Relaxed structures: NaAlI4

Films of NaAlI4 with (100) faces were cut to different thicknesses. Each has the bulk's composition, and bare surfaces. Indices refer to the conventional cell of the ordered crystal (I-4). The in-plane lattice was held at the bulk's, and all atoms relaxed.

NaAlI4 (I-4), relaxed in HSE06:
{"group": "I-4", "cell": {"a": 7.216, "c": 11.449}, "sites": [["Al", "2d", 0, 0.5, 0.75], ["I", "8g", 0.1865, 0.2748, 0.6251], ["Na", "2a", 0, 0, 0]]}

NaAlI4 (I-4), relaxed in PBEsol:
{"group": "I-4", "cell": {"a": 7.145, "c": 10.634}, "sites": [["Al", "2d", 0, 0.5, 0.75], ["I", "8g", 0.1801, 0.2627, 0.6178], ["Na", "2a", 0, 0, 0]]}

The (100) surface of NaAlI4 (I-4), 7.1 Å film, relaxed in HSE06:
12
Lattice="7.2954 0 0 0 11.2817 0 0 0 19.9598" pbc="T T F"
I 5.237 9.059 6.753
I 1.016 6.29 7.105
Al 6.985 8.102 8.316
Na 3.331 7.533 8.706
I 1.323 9.895 9.121
I 5.082 1.429 9.594
I 5.861 7.069 10.366
I 2.325 4.254 10.839
Na 0.317 1.892 11.254
Al 3.958 2.461 11.644
I 2.632 0.649 12.855
I 5.706 3.418 13.207

The (100) surface of NaAlI4 (I-4), 7.1 Å film, relaxed in PBEsol:
12
Lattice="7.1417 0 0 0 10.6412 0 0 0 19.9598" pbc="T T F"
I 4.946 8.521 6.947
I 1.063 5.949 7.098
Al 6.857 7.693 8.375
I 1.367 9.542 9.046
Na 3.255 6.878 9.077
I 4.753 1.321 9.432
I 5.96 6.642 10.528
Na 0.316 1.558 10.883
I 2.204 4.221 10.914
Al 3.856 2.372 11.585
I 2.508 0.629 12.862
I 5.767 3.201 13.013

The (100) surface of NaAlI4 (I-4), 7.1 Å film, relaxed in r2SCAN:
12
Lattice="7.1994 0 0 0 10.9839 0 0 0 19.9598" pbc="T T F"
I 5.003 8.787 6.893
I 1.018 6.164 7.089
Al 6.878 7.93 8.358
Na 3.246 7.153 8.997
I 1.329 9.766 9.08
I 4.876 1.391 9.466
I 5.923 6.883 10.494
I 2.27 4.274 10.88
Na 0.353 1.661 10.963
Al 3.921 2.438 11.602
I 2.582 0.672 12.871
I 5.796 3.295 13.066

The (100) surface of NaAlI4 (I-4), 10.7 Å film, relaxed in HSE06:
18
Lattice="7.2954 0 0 0 11.2817 0 0 0 23.5284" pbc="T T F"
I 0.694 6.493 6.818
I 4.822 9.183 6.859
Al 6.698 8.186 8.213
Na 3.039 7.145 8.749
I 1.13 9.908 9.05
I 5.047 1.382 10.222
I 2.125 4.241 10.254
I 5.717 7.059 10.28
Al 3.648 2.877 11.764
Na 0 11.207 11.764
I 1.579 7.059 13.249
I 2.249 1.382 13.306
I 5.171 4.241 13.274
I 6.166 9.908 14.478
Na 4.256 7.145 14.78
Al 0.597 8.186 15.316
I 6.602 6.493 16.71
I 2.474 9.183 16.67

The (100) surface of NaAlI4 (I-4), 10.7 Å film, relaxed in PBEsol:
18
Lattice="7.1417 0 0 0 10.6412 0 0 0 23.5284" pbc="T T F"
I 4.838 8.787 6.812
I 0.779 6.023 6.851
Al 6.723 7.828 8.18
Na 3.124 6.757 8.73
I 1.349 9.536 8.936
I 2.093 4.029 10.244
I 5.021 1.119 10.269
I 5.746 6.837 10.34
Al 3.571 2.609 11.764
Na 0 9.951 11.764
I 1.395 6.837 13.189
I 2.12 1.119 13.26
I 5.049 4.029 13.284
I 5.792 9.536 14.592
Na 4.017 6.757 14.798
Al 0.419 7.828 15.348
I 6.362 6.023 16.677
I 2.303 8.787 16.717

The (100) surface of NaAlI4 (I-4), 10.7 Å film, relaxed in r2SCAN:
18
Lattice="7.1994 0 0 0 10.9839 0 0 0 23.5284" pbc="T T F"
I 0.693 6.233 6.843
I 4.849 9.027 6.772
Al 6.705 8.054 8.173
Na 3.092 6.942 8.672
I 1.294 9.744 8.943
I 2.13 4.139 10.227
I 5.064 1.229 10.28
I 5.692 7.091 10.329
Al 3.6 2.727 11.764
Na 0 10.436 11.764
I 2.135 1.229 13.248
I 1.508 7.091 13.199
I 5.07 4.139 13.302
I 5.906 9.744 14.586
Na 4.108 6.942 14.857
Al 0.494 8.054 15.355
I 6.507 6.233 16.686
I 2.35 9.027 16.757

The (100) surface of NaAlI4 (I-4), 14.3 Å film, relaxed in HSE06:
24
Lattice="7.2954 0 0 0 11.2817 0 0 0 27.0969" pbc="T T F"
I 5.102 9.185 6.737
I 1.014 6.551 6.753
Al 6.999 8.252 8.111
Na 3.346 7.238 8.698
I 1.39 10.026 8.909
I 4.975 1.25 10.048
I 2.26 4.374 10.191
I 6.039 7.206 10.232
Al 3.657 2.796 11.597
Na 7.229 10.984 11.606
I 2.137 1.401 13.112
I 5.289 4.069 13.092
I 1.511 7.042 13.985
I 5.655 9.709 14.005
Na 3.714 5.343 15.491
Al 7.286 8.437 15.5
I 4.904 1.565 16.865
I 1.387 10.015 16.906
I 5.969 6.891 17.049
I 2.257 4.385 18.188
Na 0.301 1.597 18.399
Al 3.944 2.611 18.986
I 2.633 0.91 20.344
I 5.841 3.544 20.36

The (100) surface of NaAlI4 (I-4), 14.3 Å film, relaxed in PBEsol:
24
Lattice="7.1417 0 0 0 10.6412 0 0 0 27.0969" pbc="T T F"
I 4.965 8.74 6.829
I 1.04 6.121 6.882
Al 6.907 7.884 8.191
Na 3.295 6.891 8.894
I 1.461 9.68 8.907
I 4.842 1.027 10.02
I 2.14 4.172 10.328
I 6.016 6.933 10.403
Al 3.608 2.567 11.642
Na 7.058 10.141 11.65
I 5.342 3.824 13.033
I 2.132 1.188 13.22
I 1.439 6.509 13.877
I 5.37 9.145 14.063
Na 3.654 4.821 15.447
Al 7.104 7.888 15.455
I 4.696 1.612 16.694
I 1.431 9.492 16.769
I 5.871 6.347 17.077
Na 0.275 1.57 18.203
I 2.11 4.359 18.19
Al 3.805 2.563 18.906
I 2.531 0.801 20.215
I 5.747 3.419 20.268

The (100) surface of NaAlI4 (I-4), 14.3 Å film, relaxed in r2SCAN:
24
Lattice="7.1994 0 0 0 10.9839 0 0 0 27.0969" pbc="T T F"
I 5.02 8.999 6.74
I 1.017 6.358 6.772
Al 6.936 8.099 8.114
Na 3.301 7.081 8.771
I 1.437 9.882 8.882
I 4.922 1.127 10.043
I 2.209 4.282 10.25
I 6.009 7.109 10.294
Al 3.637 2.682 11.619
Na 7.138 10.52 11.623
I 5.324 3.953 13.063
I 2.113 1.304 13.163
I 1.487 6.796 13.934
I 5.475 9.445 14.034
Na 3.661 5.028 15.473
Al 7.162 8.174 15.478
I 4.79 1.617 16.803
I 1.391 9.774 16.847
I 5.877 6.619 17.054
I 2.163 4.39 18.215
Na 0.299 1.589 18.326
Al 3.863 2.607 18.983
I 2.582 0.866 20.324
I 5.779 3.507 20.356

The (100) surface of NaAlI4 (I-4), 17.8 Å film, relaxed in HSE06:
30
Lattice="7.2954 0 0 0 11.2817 0 0 0 30.6655" pbc="T T F"
I 0.954 6.517 6.74
I 5.065 9.175 6.664
Al 6.954 8.258 8.06
Na 3.304 7.255 8.646
I 1.359 10.035 8.816
I 4.952 1.301 9.952
I 2.255 4.423 10.21
I 5.983 7.266 10.201
Na 7.213 11.055 11.495
Al 3.653 2.799 11.565
I 2.134 1.374 13.044
I 5.298 4.004 13.099
I 1.376 6.997 13.747
I 5.689 9.892 13.984
Na 3.648 5.46 15.333
Al 0 8.448 15.333
I 1.606 9.892 16.681
I 5.92 6.997 16.919
I 5.162 1.374 17.621
I 1.998 4.004 17.566
Al 3.642 2.799 19.101
Na 0.083 11.055 19.17
I 5.041 4.423 20.455
I 1.313 7.266 20.464
I 2.344 1.301 20.714
I 5.936 10.035 21.849
Na 3.991 7.255 22.02
Al 0.341 8.258 22.606
I 6.341 6.517 23.926
I 2.23 9.175 24.001

The (100) surface of NaAlI4 (I-4), 17.8 Å film, relaxed in PBEsol:
30
Lattice="7.1417 0 0 0 10.6412 0 0 0 30.6655" pbc="T T F"
I 0.982 6.137 6.835
I 4.922 8.772 6.763
Al 6.859 7.916 8.131
Na 3.246 6.916 8.83
I 1.423 9.707 8.834
I 4.808 1.102 9.937
I 2.095 4.206 10.289
I 5.955 6.984 10.349
Na 7.001 10.195 11.549
Al 3.552 2.582 11.601
I 2.077 1.167 13.136
I 5.264 3.801 13.054
I 1.293 6.465 13.667
I 5.436 9.341 14.091
Na 3.571 5.07 15.333
Al 0 7.91 15.333
I 1.706 9.341 16.575
I 5.848 6.465 16.998
I 5.065 1.167 17.529
I 1.878 3.801 17.612
Al 3.59 2.582 19.064
Na 0.14 10.195 19.116
I 1.187 6.984 20.317
I 5.046 4.206 20.376
I 2.334 1.102 20.728
Na 3.895 6.916 21.835
I 5.719 9.707 21.832
Al 0.282 7.916 22.535
I 6.16 6.137 23.83
I 2.22 8.772 23.903

The (100) surface of NaAlI4 (I-4), 17.8 Å film, relaxed in r2SCAN:
30
Lattice="7.1994 0 0 0 10.9839 0 0 0 30.6655" pbc="T T F"
I 4.974 9.008 6.671
I 0.94 6.333 6.755
Al 6.878 8.113 8.064
Na 3.25 7.099 8.703
I 1.397 9.893 8.794
I 4.892 1.185 9.97
I 2.199 4.328 10.255
I 5.935 7.169 10.258
Na 7.111 10.584 11.519
Al 3.611 2.689 11.601
I 2.078 1.284 13.097
I 5.294 3.893 13.108
I 1.344 6.766 13.701
I 5.535 9.649 14.036
Na 3.6 5.274 15.333
Al 0 8.211 15.333
I 1.664 9.649 16.629
I 5.855 6.766 16.965
I 5.121 1.284 17.569
I 1.906 3.893 17.558
Al 3.589 2.689 19.064
Na 0.089 10.584 19.146
I 5 4.328 20.411
I 1.264 7.169 20.407
I 2.308 1.185 20.695
I 5.803 9.893 21.872
Na 3.949 7.099 21.962
Al 0.321 8.113 22.602
I 6.259 6.333 23.911
I 2.225 9.008 23.995
